Orthorhombic Ga4AlSb2As3 from first principles

This crystal was derived from Ga4AlP2As3 (Imm2; itself made from GaAs by substitution) by replacing P by Sb.

How was it computed?
r2SCAN: meta-GGA DFT (VASP), gave the structure
G0W0@HSE06: many-body GW (VASP), at the r2SCAN geometry
PBEsol: plane-wave DFT (VASP), relaxed for itself

Computing times, on virtual CPUs of a shared Intel Xeon server
Method | k-points | One run
r2SCAN (VASP) | 6×6×6 | 3.3 min on 4 CPUs
PBEsol (VASP) | 6×6×6 | 4.4 min on 1 CPU
r2SCAN+rVV10 (VASP) | 6×6×6 | 12 min on 2 CPUs
Hartree-Fock (VASP) | 3×3×3 | 7.4 min on 16 CPUs
HSE06 (VASP) | 3×3×3 | 4.4 min on 16 CPUs
G0W0@HSE06 (VASP) | 3×3×3 | 85 min on 16 CPUs
One run is the wall time to compute the 10-atom cell from scratch, at fixed geometry with those k-points, plus any analysis of its bands, orbitals and charges, which differs between methods.

The G0W0@HSE06 gap is rough, as its basis and k-mesh aren't fully converged. Spin-orbit coupling is left out of the properties listed below, though the crystal holds Sb.

Where are the atoms?
The crystal is orthorhombic (Imm2). Its primitive cell in POSCAR format:
Ga4AlSb2As3
1.0
0 -4.1544 0
-4.1514 0 0
2.0757 -2.0772 -14.6146
Al Sb Ga As
1 2 4 3
Direct
0.7909 0.2091 0.4181
0.3461 0.1539 0.3077
0.9544 0.5456 0.0911
0.0087 0.9913 0.9826
0.6029 0.3971 0.7942
0.1967 0.8033 0.6065
0.4003 0.5997 0.1993
0.1498 0.3502 0.7004
0.7441 0.7559 0.5117
0.5559 0.9441 0.8883

What does the calculation predict?
Method | Band gap (eV) | Formation energy (eV/atom) | Volume per atom (Å³) | Bulk modulus (GPa)
r2SCAN | 0.62 | −0.353 | 25.21 | 64
G0W0@HSE06 | 1.34 | n/a | n/a | n/a
PBEsol | 0.20 | −0.218 | 25.07 | 61

In r2SCAN the gap is direct; the valence edge is mainly Sb p and As p; the conduction edge is mainly Ga s and As s. Hartree-Fock typically makes a semiconductor's gap 5.9 eV too wide. Hartree-Fock in the program VASP disagrees on the band gap, giving 6.59 eV.

What is known of its stability?
At 0 K, PBEsol finds no imaginary vibration at the zone centre.